Relaxed structures: NbW2SiGe5

Films of NbW2SiGe5 with (010) faces were cut to different thicknesses. Each has the bulk's composition, and bare surfaces. Indices refer to the conventional cell of the ordered crystal (Cm). The in-plane lattice was held at the bulk's, and all atoms relaxed.

The (010) surface of NbW2SiGe5 (Cm), 4.7 Å film, relaxed in PBEsol:
18
Lattice="12.3922 0.0001 0 -0.8454 4.6522 0 0 0 15.3362" pbc="T T F"
Ge 6.856 2.424 5.816
Ge 9.086 0.72 5.899
Nb 5.331 4.564 6.397
Ge 11.643 1.124 6.491
Si 4.346 1.989 6.574
W 9.725 3.215 6.572
Ge 2.659 3.993 6.683
Ge 0.064 3.704 6.798
W 1.827 1.529 7.375
W 7.601 3.855 7.961
Ge 6.683 1.378 8.538
Ge 9.278 1.667 8.654
W 3.951 0.889 8.764
Ge 5.025 3.45 8.845
Si 10.12 4.315 8.762
Nb 11.95 2.238 8.939
Ge 2.467 3.046 9.438
Ge 1.083 0.097 9.52

The (010) surface of NbW2SiGe5 (Cm), 7.0 Å film, relaxed in PBEsol:
27
Lattice="12.3922 0.0001 0 -0.8454 4.6522 0 0 0 17.6723" pbc="T T F"
Ge 0.049 3.528 6.304
Ge 2.687 4.236 6.335
Ge 8.88 0.451 6.393
Ge 11.523 1.066 6.377
Ge 7.189 2.63 6.435
Nb 6.167 0.004 6.576
Si 4.312 2.046 6.623
W 1.782 1.555 6.699
W 9.819 3.118 6.726
Ge 1.306 0.253 8.836
W 4.004 0.747 8.836
Ge 6.663 1.271 8.836
Ge 9.307 1.789 8.836
Nb 11.935 2.334 8.836
Ge 2.229 2.863 8.836
Ge 4.914 3.376 8.836
W 7.569 3.876 8.836
Si 10.179 4.38 8.836
W 9.819 3.118 10.946
W 1.782 1.555 10.974
Si 4.312 2.046 11.05
Nb 6.167 0.004 11.096
Ge 7.189 2.63 11.237
Ge 8.88 0.451 11.28
Ge 11.523 1.066 11.295
Ge 2.687 4.236 11.337
Ge 0.049 3.528 11.369

The (010) surface of NbW2SiGe5 (Cm), 9.3 Å film, relaxed in PBEsol:
36
Lattice="12.3922 0.0001 0 -0.8454 4.6522 0 0 0 20.0085" pbc="T T F"
Ge 2.664 4.21 6.35
Ge 8.892 0.472 6.354
Ge 11.523 1.09 6.425
Ge 7.197 2.651 6.398
Ge 0.048 3.528 6.36
Nb 5.309 4.643 6.462
Si 4.316 2.008 6.592
W 1.788 1.546 6.699
W 9.811 3.145 6.714
Ge 6.658 1.268 8.718
Ge 9.326 1.807 8.816
Ge 2.232 2.84 8.845
Ge 4.904 3.372 8.762
W 7.572 3.881 8.84
Ge 1.313 0.262 8.856
W 4 0.775 8.885
Nb 11.957 2.329 8.902
Si 10.187 4.368 8.866
Nb 6.184 0.002 11.107
Si 4.413 2.042 11.143
W 9.774 3.101 11.124
Ge 8.851 0.513 11.164
Ge 11.522 1.046 11.247
W 1.798 1.555 11.168
Ge 7.087 2.588 11.153
Ge 2.707 4.134 11.192
Ge 0.039 3.594 11.291
W 4.037 0.819 13.294
W 7.561 3.873 13.31
Si 10.09 4.334 13.417
Nb 11.928 2.317 13.547
Ge 1.423 0.325 13.61
Ge 6.666 1.202 13.648
Ge 4.905 3.416 13.583
Ge 9.283 1.884 13.659
Ge 2.273 2.798 13.655
